Relaxed structures: SnSiO4

In SnSiO4, every Sn atom was replaced by Ti, Ge or Hf. Each began in the structure of SnSiO4, and the atoms and the lattice relaxed within its symmetry.

SnSiO4 (Cmmm), relaxed in PBEsol+U (Quantum ESPRESSO):
{"group": "Cmmm", "cell": {"a": 6.273, "b": 6.435, "c": 2.954}, "sites": [["O", "4g", 0.2194, 0.5, 0], ["O", "4j", 0, 0.177, 0.5], ["Si", "2a", 0, 0, 0], ["Sn", "2c", 0, 0.5, 0.5]]}

GeSiO4 (Cmmm), relaxed in PBEsol+U (Quantum ESPRESSO):
{"group": "Cmmm", "cell": {"a": 6.066, "b": 6.133, "c": 2.782}, "sites": [["Ge", "2c", 0, 0.5, 0.5], ["O", "4g", 0.2032, 0.5, 0], ["O", "4j", 0, 0.1857, 0.5], ["Si", "2a", 0, 0, 0]]}

HfSiO4 (Cmmm), relaxed in PBEsol+U (Quantum ESPRESSO):
{"group": "Cmmm", "cell": {"a": 6.334, "b": 6.516, "c": 2.953}, "sites": [["Hf", "2c", 0, 0.5, 0.5], ["O", "4g", 0.2213, 0.5, 0], ["O", "4j", 0, 0.1785, 0.5], ["Si", "2a", 0, 0, 0]]}

TiSiO4 (Cmmm), held on the lattice of SnSiO4, relaxed in PBEsol+U (Quantum ESPRESSO):
{"group": "Cmmm", "cell": {"a": 6.274, "b": 6.435, "c": 2.953}, "sites": [["O", "4g", 0.2089, 0.5, 0], ["O", "4j", 0, 0.1816, 0.5], ["Si", "2a", 0, 0, 0], ["Ti", "2c", 0, 0.5, 0.5]]}
